Crystal record: Ni4BiAs3P4 (P1)

This crystal was derived from NiAsP (Pca21; itself made from PtAs2 by substitution) by replacing 25% of the As by Bi in an ordered pattern.

How was it computed?
We optimised the atoms and lattice with plane-wave PBEsol. We then ran r2SCAN on the result. For comparison we relaxed it with the machine-learned potential PET-OMat-S.

Computing times, on virtual CPUs of a shared Intel Xeon (Granite Rapids) server
Method | k-points | One run
PBEsol | 5×5×5 | 3.1 min on 2 CPUs
r2SCAN | 5×5×5 | 6.4 min on 1 CPU
PET-OMat-S | n/a | under 1 s on 1 CPU
One run is the wall time to compute the 12-atom cell from scratch, at fixed geometry with those k-points, plus any analysis of its bands, orbitals and charges, which differs between methods.

The density of states is a broadened average over interpolated bands, and can be 20% or more from the value at the Fermi level itself. The properties listed below are for a state with no moment on Ni. The formation energy's elemental references include orthorhombic P.

Where are the atoms?
The crystal is triclinic (P1). Its primitive cell in POSCAR format:
Ni4BiAs3P4
1.0
-5.6571 0.08 -0.0592
-0.08 5.6608 0.0697
-0.0591 -0.0696 -5.6695
P Ni Bi As
4 4 1 3
Direct
0.8819 0.6272 0.6242
0.1173 0.3758 0.1227
0.3589 0.3948 0.643
0.6187 0.6231 0.1165
0.9876 0.7373 0.9977
0.0285 0.2681 0.4996
0.484 0.2704 0.9803
0.5094 0.7153 0.5004
0.6258 0.1258 0.3745
0.3776 0.8668 0.8824
0.1253 0.8576 0.3823
0.885 0.1378 0.8762

What does the calculation predict?
Property | PBEsol | PET-OMat-S | r2SCAN
Formation energy (eV/atom) | −0.284 | −0.216 | n/a
Volume per atom (Å³) | 15.12 | 15.73 | n/a
Bulk modulus (GPa) | n/a | 114 | n/a
Density of states within 0.4 eV of E_F (states/eV per atom) | 0.31 | n/a | 0.26

It has no band gap in PBEsol.

What is known of its stability?
At 0 K, PET-OMat-S finds no imaginary vibration at the zone centre. Its PBEsol energy of mixing from NiAsP and NiBiP in the Pca21 structure is +37 meV/atom.